Relaxed structures: Ga4TeSe2S

One point defect at a time was put into Ga4TeSe2S: S-on-Ga antisite (site 3 of 4); Te vacancy; S interstitial. The perfect cell has 32 atoms. Its lattice was held, and the atoms relaxed.

Ga4TeSe2S (P3m1), relaxed in r2SCAN+D3(BJ) (VASP):
{"group": "P3m1", "cell": {"a": 3.794, "c": 16.122}, "sites": [["Ga", "1b", "1/3", "2/3", 0.1748], ["Ga", "1b", "1/3", "2/3", 0.3257], ["Ga", "1c", "2/3", "1/3", 0.681], ["Ga", "1c", "2/3", "1/3", 0.8308], ["S", "1c", "2/3", "1/3", 0.3859], ["Se", "1b", "1/3", "2/3", 0.9016], ["Se", "1c", "2/3", "1/3", 0.1046], ["Te", "1b", "1/3", "2/3", 0.5955]]}

A neutral S-on-Ga antisite (site 3 of 4) in Ga4TeSe2S (P3m1), 32-atom cell, spin-polarized, relaxed in r2SCAN+D3(BJ) (VASP):
32
Lattice="3.7945 -6.5722 0 -7.589 0 0 0 0 -16.1222" pbc="T T T"
Se -1.852 -5.448 -14.526
Se 1.951 -5.43 -14.482
Se -3.759 -2.187 -14.493
Se 0.029 -2.167 -14.532
Ga 0.032 -4.348 -13.375
Ga -5.662 -1.07 -13.392
Ga -1.86 -1.07 -13.384
Ga -3.732 -4.364 -13.346
Ga 0.032 -4.372 -10.959
Ga -5.655 -1.079 -10.972
Ga -1.862 -1.081 -10.969
Ga -3.735 -4.375 -10.938
Te -1.846 -5.477 -9.557
Te 1.94 -5.463 -9.585
Te -3.758 -2.172 -9.583
Te 0.038 -2.176 -9.589
S 0.043 -4.608 -6.284
S -1.854 -1.201 -6.287
S -3.751 -4.43 -6.217
S -5.686 -1.231 -6.212
Ga 0.016 -2.427 -5.499
Ga 1.993 -5.606 -5.265
Ga -1.913 -5.594 -5.227
Ga -3.737 -2.255 -5.189
S -0.5 -2.34 -3.304
Ga -1.915 -5.528 -2.803
Ga 1.945 -5.484 -2.841
Ga -3.787 -2.087 -2.756
Se -0.003 -4.118 -2.048
Se -3.771 -4.337 -1.714
Se -5.617 -0.995 -1.559
Se -2.476 -0.642 -1.311

A neutral S-on-Ga antisite (site 3 of 4) in Ga4TeSe2S (P3m1), 32-atom cell, spin-polarized, relaxed in PBE+D3(BJ) (GPAW):
32
Lattice="3.8165 -6.6103 0 -7.6329 0 0 0 0 -15.9899" pbc="T T T"
Se -1.857 -5.489 -14.486
Se 0.025 -2.188 -14.473
Se 1.971 -5.459 -14.408
Se -3.777 -2.198 -14.444
Ga -3.735 -4.386 -13.269
Ga 0.026 -4.382 -13.291
Ga -5.695 -1.08 -13.32
Ga -1.87 -1.079 -13.301
Ga -5.684 -1.09 -10.874
Ga -1.873 -1.098 -10.86
Ga -3.736 -4.402 -10.835
Ga 0.028 -4.413 -10.849
Te -1.854 -5.521 -9.394
Te 1.962 -5.495 -9.446
Te -3.782 -2.185 -9.429
Te 0.044 -2.195 -9.447
S 0.065 -4.631 -6.286
S -1.852 -1.2 -6.292
S -3.747 -4.42 -6.226
S -5.712 -1.23 -6.193
Ga 0.024 -2.433 -5.447
Ga 2.038 -5.626 -5.254
Ga -1.909 -5.603 -5.191
Ga -3.737 -2.245 -5.123
S -0.625 -2.414 -3.25
Ga 2.027 -5.517 -2.81
Ga -1.934 -5.579 -2.745
Ga -3.836 -2.028 -2.663
Se 0.016 -4.196 -2
Se -3.772 -4.317 -1.642
Se -5.842 -1.081 -1.594
Se -2.461 -0.59 -1.236

A neutral Te vacancy in Ga4TeSe2S (P3m1), 32-atom cell, relaxed in r2SCAN+D3(BJ) (VASP):
{"group": "P3m1", "cell": {"a": 7.589, "c": 16.122}, "sites": [["Ga", "1a", 0, 0, 0.176], ["Ga", "1a", 0, 0, 0.3269], ["Ga", "1b", "1/3", "2/3", 0.6777], ["Ga", "1b", "1/3", "2/3", 0.8268], ["Ga", "3d", 0, 0.5, 0.3285], ["Ga", "3d", 0.2854, 0.1427, 0.6768], ["Ga", "3d", 0.3229, 0.1615, 0.8287], ["Ga", "3d", 0.5, 0.0001, 0.1774], ["S", "1b", "1/3", "2/3", 0.3883], ["S", "3d", 0.3318, 0.1659, 0.3884], ["Se", "1a", 0, 0, 0.9075], ["Se", "1b", "1/3", "2/3", 0.1068], ["Se", "3d", 0.3343, 0.1671, 0.1066], ["Se", "3d", 0.5004, 0.0009, 0.8963], ["Te", "3d", 0.5017, 0.0034, 0.5964]]}

A neutral Te vacancy in Ga4TeSe2S (P3m1), 32-atom cell, relaxed in PBE+D3(BJ) (GPAW):
{"group": "P3m1", "cell": {"a": 7.633, "c": 15.99}, "sites": [["Ga", "1a", 0, 0, 0.1749], ["Ga", "1a", 0, 0, 0.3285], ["Ga", "1b", "1/3", "2/3", 0.6765], ["Ga", "1b", "1/3", "2/3", 0.8283], ["Ga", "3d", 0.0001, 0.5001, 0.1758], ["Ga", "3d", 0.0002, 0.5001, 0.3296], ["Ga", "3d", 0.2815, 0.1407, 0.6747], ["Ga", "3d", 0.3216, 0.1608, 0.8296], ["S", "1b", "1/3", "2/3", 0.3918], ["S", "3d", 0.3319, 0.1659, 0.3919], ["Se", "1a", 0, 0, 0.9119], ["Se", "1b", "1/3", "2/3", 0.1027], ["Se", "3d", 0.3342, 0.1671, 0.1029], ["Se", "3d", 0.5008, 0.0015, 0.8995], ["Te", "3d", 0.5022, 0.0045, 0.5936]]}

A neutral S interstitial in Ga4TeSe2S (P3m1), 32-atom cell, relaxed in r2SCAN+D3(BJ) (VASP):
33
Lattice="3.7945 -6.5722 0 -7.589 0 0 0 0 -16.1222" pbc="T T T"
Se -1.814 -5.555 -14.857
Se 1.712 -5.425 -14.659
Se -3.73 -2.202 -14.522
Se 0.016 -1.897 -14.54
Ga -3.774 -4.524 -13.851
Ga -0.213 -4.18 -13.629
Ga -5.578 -1.019 -13.349
Ga -1.919 -0.935 -13.332
S -3.509 -5.382 -11.824
Ga 0.151 -3.833 -11.298
Ga -2.034 -1.118 -10.892
Ga -5.394 -0.873 -10.887
Ga -5.115 -4.223 -10.797
Te 0.121 -1.783 -9.577
Te -1.16 -5.254 -9.491
Te -3.777 -2.484 -9.433
Te 1.513 -5.891 -8.937
S -3.735 -4.49 -6.137
S 0.069 -4.45 -6.056
S -5.619 -1.172 -6.149
S -1.825 -1.217 -6.074
Ga -3.745 -2.298 -5.162
Ga -1.844 -5.571 -5.148
Ga 1.972 -5.579 -5.136
Ga 0.091 -2.255 -5.132
Ga -1.839 -5.56 -2.724
Ga 1.96 -5.565 -2.719
Ga -3.743 -2.273 -2.737
Ga 0.081 -2.244 -2.722
Se -3.738 -4.459 -1.604
Se 0.061 -4.443 -1.63
Se -5.614 -1.171 -1.585
Se -1.843 -1.185 -1.606

A neutral S interstitial in Ga4TeSe2S (P3m1), 32-atom cell, relaxed in PBE+D3(BJ) (GPAW):
33
Lattice="3.8165 -6.6103 0 -7.6329 0 0 0 0 -15.9899" pbc="T T T"
Se -1.825 -5.628 -14.776
Se 1.711 -5.463 -14.575
Se 0.023 -1.916 -14.478
Se -3.747 -2.232 -14.435
Ga -3.791 -4.574 -13.742
Ga -0.233 -4.211 -13.531
Ga -5.614 -1.054 -13.228
Ga -1.917 -0.951 -13.237
S -3.54 -5.492 -11.694
Ga 0.11 -3.814 -11.175
Ga -2.035 -1.113 -10.784
Ga -5.148 -4.206 -10.719
Ga -5.413 -0.9 -10.747
Te -1.203 -5.27 -9.376
Te 0.119 -1.781 -9.404
Te -3.765 -2.513 -9.295
Te 1.492 -5.896 -8.843
S -3.755 -4.515 -6.159
S -5.645 -1.173 -6.172
S 0.076 -4.463 -6.056
S -1.83 -1.215 -6.094
Ga -3.761 -2.308 -5.159
Ga -1.852 -5.601 -5.14
Ga 1.99 -5.606 -5.118
Ga 0.099 -2.252 -5.112
Ga -1.85 -5.589 -2.695
Ga 1.976 -5.594 -2.679
Ga -3.762 -2.282 -2.712
Ga 0.086 -2.243 -2.682
Se 0.062 -4.461 -1.573
Se -3.754 -4.477 -1.543
Se -5.637 -1.17 -1.52
Se -1.856 -1.189 -1.539
